La2PtNi3 (R-3m)

La2PtNi3 was modelled from Ca2PtNi3 (R-3m) by replacing Ca by La.

How was it computed?
r2SCAN: meta-GGA DFT, gave the structure
HSE06: hybrid DFT, relaxed for itself
PBEsol: plane-wave DFT, relaxed for itself
MACE-MPA-0: machine-learned potential, relaxed for itself

Computing times, on virtual CPUs of a shared AMD EPYC server
Method | k-points | One run
r2SCAN | 9×9×9 | 57 s on 1 CPU
PBEsol | 9×9×9 | 40 s on 1 CPU
r2SCAN+rVV10 | 9×9×9 | 32 s on 1 CPU
HISS | 7×7×7 | 48 s on 6 CPUs
HSE06 | 7×7×7 | 42 s on 6 CPUs
MACE-MPA-0 | n/a | under 1 s on 1 CPU
One run is the wall time to compute the 6-atom cell from scratch, at fixed geometry with those k-points, plus any analysis of its bands, orbitals and charges, which differs between methods.

The properties listed below are for a state with no moment on Ni. HSE06 tends to make a metal's bands too wide and its moments too large, so a GGA is often nearer to measurement. The density of states is a broadened average over interpolated bands, and can be 20% or more from the value at the Fermi level itself.

Where are the atoms?
The crystal is trigonal, R-3m (No. 166, hexagonal axes), with a = 5.249 Å, c = 13.060 Å. Its sites are La 6c (0, 0, 0.3769); Ni 9d (0, 1/2, 1/2); Pt 3a (0, 0, 0).

What does the calculation predict?
Property | r2SCAN | HSE06 | PBEsol | MACE-MPA-0
Formation energy (eV/atom) | −0.516 | −0.514 | −0.542 | −0.556
Volume per atom (Å³) | 17.31 | 17.33 | 16.78 | 17.59
Bulk modulus (GPa) | 122 | 117 | 129 | 104
Density of states at E_F (states/eV per atom) | 0.54 | 0.38 | 0.57 | n/a
Shear modulus (GPa) | 39 | 35 | 45 | 29
Debye temperature from elasticity (K) | 252 | 237 | 267 | 218
Highest phonon at Γ (cm⁻¹) | n/a | 218 | 229 | 202

It has no band gap in r2SCAN. It has none in HISS or HSE06 either.

What is known of its stability?
At 0 K, PBEsol finds no imaginary vibration at the zone centre.